Relaxed structures: InGa3N4

One point defect at a time was put into InGa3N4: N vacancy (site 3 of 4); N vacancy (site 4 of 4); Ga vacancy (site 3 of 3). The perfect cell has 32 atoms. Its lattice was held, and the atoms relaxed.

A neutral N vacancy (site 3 of 4) in InGa3N4 (Pm), 32-atom cell, relaxed in PBE (Quantum ESPRESSO):
31
Lattice="-5.376 0 -5.7448 5.3851 0 -5.7534 5.3806 -6.5979 -0.0043" pbc="T T T"
N 1.973 -1.647 -10.418
Ga 2.658 -3.309 -9.584
N -0.711 -0.02 -9.537
N 7.389 -6.545 -7.764
N 1.893 -3.31 -7.795
Ga -0.032 -3.211 -7.784
Ga 5.44 -6.564 -7.662
Ga 5.44 -3.333 -7.662
In 2.668 -4.948 -6.695
N 4.829 -4.948 -6.698
In 8.445 -4.948 -6.714
In 2.675 -1.655 -6.698
N 4.854 -1.67 -6.704
In -2.706 -1.644 -6.694
N -0.527 -1.629 -6.7
Ga 5.417 -4.948 -4.802
Ga -0.008 -1.668 -4.769
Ga 5.372 -1.631 -4.773
N 1.922 -4.948 -4.681
N 7.405 -4.948 -4.74
N 1.969 -1.652 -4.669
Ga -0.044 -4.948 -4.628
N 4.662 -6.596 -3.899
N 4.662 -3.301 -3.899
Ga 8.034 -6.587 -3.84
N -0.716 -3.279 -3.788
Ga 2.655 -3.299 -3.829
Ga -2.726 0.001 -3.825
N 7.269 -6.587 -2.05
N 2.004 -3.352 -2.011
Ga -0.037 -0.088 -2.035

A neutral N vacancy (site 4 of 4) in InGa3N4 (Pm), 32-atom cell, relaxed in PBE (Quantum ESPRESSO):
31
Lattice="-5.376 0 -5.7448 5.3851 0 -5.7534 5.3806 -6.5979 -0.0043" pbc="T T T"
N 1.98 -1.629 -10.387
Ga 2.689 -3.299 -9.584
N -0.692 0 -9.583
N 1.971 -3.209 -7.779
N -3.386 0 -7.768
Ga 0.014 -3.295 -7.7
Ga 5.394 -3.302 -7.704
Ga -0.091 0 -7.682
In 8.041 -5.152 -6.781
In 2.66 -1.446 -6.777
In 2.674 -4.896 -6.686
N 4.862 -4.949 -6.695
In -2.707 -1.702 -6.682
N 4.878 -1.652 -6.706
N -0.518 -1.649 -6.691
Ga -0.016 -4.947 -4.759
Ga 5.396 -4.937 -4.757
Ga 0.016 -1.661 -4.753
Ga 5.365 -1.651 -4.763
N 7.373 -4.943 -4.698
N 1.992 -1.655 -4.694
N 1.976 -4.969 -4.638
Ga -2.656 0 -3.855
N -0.696 -3.299 -3.837
Ga 2.685 -3.299 -3.835
N 4.685 -3.299 -3.841
N -0.674 0 -3.832
Ga 2.662 0 -3.834
N 1.967 -3.389 -2.03
Ga 0.041 0 -1.936
N 4.873 -4.945 -0.957

A neutral Ga vacancy (site 3 of 3) in InGa3N4 (Pm), 32-atom cell, spin-polarized, relaxed in PBE (Quantum ESPRESSO):
31
Lattice="-5.376 0 -5.7448 5.3851 0 -5.7534 5.3806 -6.5979 -0.0043" pbc="T T T"
N 1.98 -1.66 -10.409
Ga 2.687 -3.307 -9.581
N -0.693 0 -9.589
N 1.961 -3.282 -7.801
N -3.241 0 -7.792
N 1.953 0 -7.806
Ga 0.031 -3.282 -7.706
Ga 5.412 -3.316 -7.71
Ga -0.011 0 -7.697
N 4.852 -4.954 -6.717
In 8.109 -4.969 -6.726
In 2.657 -4.925 -6.681
In -2.724 -1.672 -6.677
N -0.528 -1.644 -6.712
In 2.728 -1.629 -6.722
N 4.818 -1.883 -6.551
N -0.563 -4.715 -6.546
Ga 5.39 -4.929 -4.779
Ga 0.009 -1.669 -4.774
Ga 0.009 -4.936 -4.709
N 1.976 -4.937 -4.66
N 7.363 -4.943 -4.702
N 1.982 -1.655 -4.697
Ga 5.39 -1.662 -4.714
N -0.784 0 -4.132
Ga 2.657 0 -3.869
N -0.701 -3.28 -3.813
Ga 2.683 -3.291 -3.831
N 4.68 -3.318 -3.817
Ga -2.713 0 -3.843
N 1.957 -3.316 -2.052
